Relaxed structures: TaWMo2Se8

One point defect at a time was put into TaWMo2Se8: Mo vacancy (site 1 of 2); W-on-Mo antisite (site 1 of 2); W-on-Mo antisite (site 2 of 2). The perfect cell has 24 atoms. Its lattice was held, and the atoms relaxed.

A neutral Mo vacancy (site 1 of 2) in TaWMo2Se8 (Pmm2), 24-atom cell, relaxed in PBE+D3(BJ) (VASP):
{"group": "Amm2", "cell": {"a": 12.623, "b": 6.636, "c": 11.508}, "sites": [["Mo", "2a", 0, 0, 0.6604], ["Mo", "4e", 0.5, 0.2499, 0.5839], ["Se", "4c", 0.1309, 0, 0.8288], ["Se", "4c", 0.1394, 0, 0.3369], ["Se", "4c", 0.3679, 0, 0.6665], ["Se", "4c", 0.3683, 0, 0.1667], ["Se", "8f", 0.1317, 0.2489, 0.0846], ["Se", "8f", 0.3683, 0.2494, 0.9169], ["Ta", "4d", 0, 0.239, 0.4176], ["W", "2b", 0.5, 0, 0.3331], ["W", "2b", 0.5, 0, 0.8325]]}

A neutral W-on-Mo antisite (site 1 of 2) in TaWMo2Se8 (Pmm2), 24-atom cell, relaxed in PBE+D3(BJ) (VASP):
{"group": "Amm2", "cell": {"a": 12.623, "b": 6.636, "c": 11.508}, "sites": [["Mo", "2a", 0, 0, 0.6685], ["Mo", "4e", 0.5, 0.25, 0.0839], ["Se", "4c", 0.1341, 0, 0.3317], ["Se", "4c", 0.136, 0, 0.8318], ["Se", "4c", 0.3681, 0, 0.1667], ["Se", "4c", 0.3682, 0, 0.6667], ["Se", "8f", 0.1326, 0.2494, 0.585], ["Se", "8f", 0.3682, 0.2499, 0.4169], ["Ta", "4d", 0, 0.2471, 0.9152], ["W", "2a", 0, 0, 0.1666], ["W", "2b", 0.5, 0, 0.3329], ["W", "2b", 0.5, 0, 0.8329]]}

A neutral W-on-Mo antisite (site 2 of 2) in TaWMo2Se8 (Pmm2), 24-atom cell, relaxed in PBE+D3(BJ) (VASP):
{"group": "Amm2", "cell": {"a": 12.623, "b": 6.636, "c": 11.508}, "sites": [["Mo", "2b", 0.5, 0, 0.8334], ["Mo", "4d", 0, 0.25, 0.417], ["Se", "4c", 0.1326, 0, 0.835], ["Se", "4c", 0.1326, 0, 0.3351], ["Se", "4c", 0.3679, 0, 0.6668], ["Se", "4c", 0.3681, 0, 0.1667], ["Se", "8f", 0.1345, 0.25, 0.5816], ["Se", "8f", 0.3679, 0.2498, 0.9167], ["Ta", "2a", 0, 0, 0.1659], ["Ta", "2a", 0, 0, 0.6658], ["W", "2b", 0.5, 0, 0.334], ["W", "4e", 0.5, 0.2492, 0.5831]]}
